Tetragonal Zr3TaPt4Pd8 from first principles

This crystal was modelled from ZrPtPd2 (P4/mmm) by replacing 25% of the Zr by Ti in an ordered pattern, then replacing Ti by Ta.

r2SCAN: meta-GGA DFT (our DFT code), gave the structure
HSE06: hybrid DFT (our DFT code), relaxed for itself
PBEsol: plane-wave DFT (our DFT code), relaxed for itself
PET-OMat-S: machine-learned potential, relaxed for itself

Computing times, on virtual CPUs of a shared AMD EPYC server
Method | k-points | One run
r2SCAN (our DFT code) | 6×6×6 | 2.4 min on 1 CPU
r2SCAN (VASP) | 6×6×6 | not given
PBEsol (our DFT code) | 6×6×6 | 94 s on 1 CPU
r2SCAN+SOC (our DFT code) | 6×6×6 | 3 min on 4 CPUs
HSE06 (our DFT code) | 6×6×6 | 96 s on 16 CPUs
PET-OMat-S | n/a | 1 s on 1 CPU
One run is the wall time to compute the 16-atom cell from scratch, at fixed geometry with those k-points, plus any analysis of its bands, orbitals and charges, which differs between methods.

HSE06 tends to make a metal's bands too wide and its moments too large, so a GGA is often nearer to measurement. The density of states is a broadened average over interpolated bands, and can be 20% or more from the value at the Fermi level itself.

Formation energy (eV/atom): r2SCAN gives −0.811, HSE06 gives −0.933, PBEsol gives −0.804, PET-OMat-S gives −0.795
Volume per atom (Å³): r2SCAN gives 15.91, HSE06 gives 15.80, PBEsol gives 15.59, PET-OMat-S gives 16.21
Bulk modulus (GPa): PET-OMat-S gives 189
Density of states within 0.4 eV of E_F (states/eV per atom): r2SCAN gives 0.75, HSE06 gives 0.60, PBEsol gives 0.78

It has no band gap in r2SCAN. It has none in HSE06 either.

At 0 K, PET-OMat-S finds no imaginary vibration at the zone centre.

The crystal is tetragonal (I4/mmm). Its primitive cell in extended XYZ format, in Å:
16
Lattice="3.9618 3.9618 4.0538 -3.9618 3.9618 -4.0538 -3.9618 -3.9618 4.0538" pbc="T T T"
Ta 0 0 0
Zr -3.962 0 0
Zr 0 0 4.054
Zr 0 3.962 0
Pd 0 1.965 2.021
Pd -3.962 1.997 2.033
Pd 0 1.965 6.087
Pd -3.962 1.997 -2.033
Pd -1.997 3.962 -2.033
Pd -1.965 0 2.021
Pd -1.997 3.962 2.033
Pd -1.965 0 6.087
Pt -2.013 -2.013 4.054
Pt -1.949 1.949 0
Pt 2.013 2.013 4.054
Pt -2.013 2.013 4.054